Relaxed structures: RuIrO4

A uniaxial stress strained RuIrO4 along [010]. Positive strain is tensile. Indices refer to the conventional cell of the ordered crystal (Cmmm). On the tetragonal axes of the simpler crystal in which Ru and Ir aren't told apart, [010] is of the type <110>. The atoms and the rest of the lattice relaxed, so that the only stress is the imposed one.

RuIrO4 (Cmmm), relaxed in OFR2 (VASP):
{"group": "Cmmm", "cell": {"a": 6.334, "b": 6.343, "c": 3.144}, "sites": [["Ir", "2a", 0, 0, 0], ["O", "4h", 0.1944, 0, 0.5], ["O", "4i", 0, 0.3098, 0], ["Ru", "2c", 0, 0.5, 0.5]]}

RuIrO4 (Cmmm), relaxed in rSCAN (VASP):
{"group": "Cmmm", "cell": {"a": 6.343, "b": 6.353, "c": 3.145}, "sites": [["Ir", "2a", 0, 0, 0], ["O", "4h", 0.1942, 0, 0.5], ["O", "4i", 0, 0.3088, 0], ["Ru", "2c", 0, 0.5, 0.5]]}

RuIrO4 (Cmmm), +1% uniaxial strain along [010], relaxed in r2SCAN (VASP):
{"group": "Cmmm", "cell": {"a": 6.359, "b": 6.413, "c": 3.137}, "sites": [["Ir", "2a", 0, 0, 0], ["O", "4g", 0.1911, 0.5, 0], ["O", "4j", 0, 0.1951, 0.5], ["Ru", "2c", 0, 0.5, 0.5]]}

RuIrO4 (Cmmm), +1% uniaxial strain along [010], relaxed in PBEsol (VASP):
{"group": "Cmmm", "cell": {"a": 6.327, "b": 6.387, "c": 3.123}, "sites": [["Ir", "2a", 0, 0, 0], ["O", "4g", 0.1908, 0.5, 0], ["O", "4j", 0, 0.1946, 0.5], ["Ru", "2c", 0, 0.5, 0.5]]}

RuIrO4 (Cmmm), +1% uniaxial strain along [010], relaxed in OFR2 (VASP):
{"group": "Cmmm", "cell": {"a": 6.343, "b": 6.397, "c": 3.133}, "sites": [["Ir", "2a", 0, 0, 0], ["O", "4g", 0.1905, 0.5, 0], ["O", "4j", 0, 0.195, 0.5], ["Ru", "2c", 0, 0.5, 0.5]]}

RuIrO4 (Cmmm), +1% uniaxial strain along [010], relaxed in rSCAN (VASP):
{"group": "Cmmm", "cell": {"a": 6.352, "b": 6.407, "c": 3.135}, "sites": [["Ir", "2a", 0, 0, 0], ["O", "4g", 0.1915, 0.5, 0], ["O", "4j", 0, 0.1947, 0.5], ["Ru", "2c", 0, 0.5, 0.5]]}

RuIrO4 (Cmmm), +1% uniaxial strain along [010], relaxed in optB88-vdW (SIESTA):
{"group": "Cmmm", "cell": {"a": 6.378, "b": 6.453, "c": 3.16}, "sites": [["Ir", "2a", 0, 0, 0], ["O", "4g", 0.192, 0.5, 0], ["O", "4j", 0, 0.1937, 0.5], ["Ru", "2c", 0, 0.5, 0.5]]}

RuIrO4 (Cmmm), +2% uniaxial strain along [010], relaxed in r2SCAN (VASP):
{"group": "Cmmm", "cell": {"a": 6.359, "b": 6.477, "c": 3.127}, "sites": [["Ir", "2a", 0, 0, 0], ["O", "4g", 0.1914, 0.5, 0], ["O", "4j", 0, 0.1955, 0.5], ["Ru", "2c", 0, 0.5, 0.5]]}

RuIrO4 (Cmmm), +2% uniaxial strain along [010], relaxed in PBEsol (VASP):
{"group": "Cmmm", "cell": {"a": 6.327, "b": 6.45, "c": 3.112}, "sites": [["Ir", "2a", 0, 0, 0], ["O", "4g", 0.1911, 0.5, 0], ["O", "4j", 0, 0.1951, 0.5], ["Ru", "2c", 0, 0.5, 0.5]]}

RuIrO4 (Cmmm), +2% uniaxial strain along [010], relaxed in OFR2 (VASP):
{"group": "Cmmm", "cell": {"a": 6.343, "b": 6.461, "c": 3.123}, "sites": [["Ir", "2a", 0, 0, 0], ["O", "4g", 0.1908, 0.5, 0], ["O", "4j", 0, 0.1955, 0.5], ["Ru", "2c", 0, 0.5, 0.5]]}

RuIrO4 (Cmmm), +2% uniaxial strain along [010], relaxed in rSCAN (VASP):
{"group": "Cmmm", "cell": {"a": 6.352, "b": 6.47, "c": 3.124}, "sites": [["Ir", "2a", 0, 0, 0], ["O", "4g", 0.1918, 0.5, 0], ["O", "4j", 0, 0.1952, 0.5], ["Ru", "2c", 0, 0.5, 0.5]]}

RuIrO4 (Cmmm), +2% uniaxial strain along [010], relaxed in optB88-vdW (SIESTA):
{"group": "Cmmm", "cell": {"a": 6.378, "b": 6.517, "c": 3.151}, "sites": [["Ir", "2a", 0, 0, 0], ["O", "4g", 0.1923, 0.5, 0], ["O", "4j", 0, 0.1941, 0.5], ["Ru", "2c", 0, 0.5, 0.5]]}

RuIrO4 (Cmmm), +3% uniaxial strain along [010], relaxed in r2SCAN (VASP):
{"group": "Cmmm", "cell": {"a": 6.358, "b": 6.54, "c": 3.117}, "sites": [["Ir", "2a", 0, 0, 0], ["O", "4g", 0.1917, 0.5, 0], ["O", "4j", 0, 0.1959, 0.5], ["Ru", "2c", 0, 0.5, 0.5]]}

RuIrO4 (Cmmm), +3% uniaxial strain along [010], relaxed in PBEsol (VASP):
{"group": "Cmmm", "cell": {"a": 6.328, "b": 6.513, "c": 3.102}, "sites": [["Ir", "2a", 0, 0, 0], ["O", "4g", 0.1914, 0.5, 0], ["O", "4j", 0, 0.1955, 0.5], ["Ru", "2c", 0, 0.5, 0.5]]}

RuIrO4 (Cmmm), +3% uniaxial strain along [010], relaxed in OFR2 (VASP):
{"group": "Cmmm", "cell": {"a": 6.343, "b": 6.524, "c": 3.112}, "sites": [["Ir", "2a", 0, 0, 0], ["O", "4g", 0.1911, 0.5, 0], ["O", "4j", 0, 0.1959, 0.5], ["Ru", "2c", 0, 0.5, 0.5]]}

RuIrO4 (Cmmm), +3% uniaxial strain along [010], relaxed in rSCAN (VASP):
{"group": "Cmmm", "cell": {"a": 6.351, "b": 6.534, "c": 3.115}, "sites": [["Ir", "2a", 0, 0, 0], ["O", "4g", 0.192, 0.5, 0], ["O", "4j", 0, 0.1955, 0.5], ["Ru", "2c", 0, 0.5, 0.5]]}

RuIrO4 (Cmmm), +3% uniaxial strain along [010], relaxed in optB88-vdW (SIESTA):
{"group": "Cmmm", "cell": {"a": 6.378, "b": 6.581, "c": 3.141}, "sites": [["Ir", "2a", 0, 0, 0], ["O", "4g", 0.1925, 0.5, 0], ["O", "4j", 0, 0.1944, 0.5], ["Ru", "2c", 0, 0.5, 0.5]]}

RuIrO4 (Cmmm), +3% uniaxial strain along [010], other dimensions held, relaxed in r2SCAN (VASP):
{"group": "Cmmm", "cell": {"a": 6.36, "b": 6.54, "c": 3.148}, "sites": [["Ir", "2a", 0, 0, 0], ["O", "4g", 0.191, 0.5, 0], ["O", "4j", 0, 0.195, 0.5], ["Ru", "2c", 0, 0.5, 0.5]]}

RuIrO4 (Cmmm), +3% uniaxial strain along [010], other dimensions held, relaxed in PBEsol (VASP):
{"group": "Cmmm", "cell": {"a": 6.327, "b": 6.513, "c": 3.133}, "sites": [["Ir", "2a", 0, 0, 0], ["O", "4g", 0.1906, 0.5, 0], ["O", "4j", 0, 0.1945, 0.5], ["Ru", "2c", 0, 0.5, 0.5]]}

RuIrO4 (Cmmm), +3% uniaxial strain along [010], other dimensions held, relaxed in OFR2 (VASP):
{"group": "Cmmm", "cell": {"a": 6.343, "b": 6.524, "c": 3.144}, "sites": [["Ir", "2a", 0, 0, 0], ["O", "4g", 0.1904, 0.5, 0], ["O", "4j", 0, 0.195, 0.5], ["Ru", "2c", 0, 0.5, 0.5]]}

RuIrO4 (Cmmm), +3% uniaxial strain along [010], other dimensions held, relaxed in rSCAN (VASP):
{"group": "Cmmm", "cell": {"a": 6.353, "b": 6.534, "c": 3.145}, "sites": [["Ir", "2a", 0, 0, 0], ["O", "4g", 0.1914, 0.5, 0], ["O", "4j", 0, 0.1946, 0.5], ["Ru", "2c", 0, 0.5, 0.5]]}

RuIrO4 (Cmmm), +3% uniaxial strain along [010], other dimensions held, relaxed in optB88-vdW (SIESTA):
{"group": "Cmmm", "cell": {"a": 6.379, "b": 6.581, "c": 3.17}, "sites": [["Ir", "2a", 0, 0, 0], ["O", "4g", 0.1919, 0.5, 0], ["O", "4j", 0, 0.1937, 0.5], ["Ru", "2c", 0, 0.5, 0.5]]}
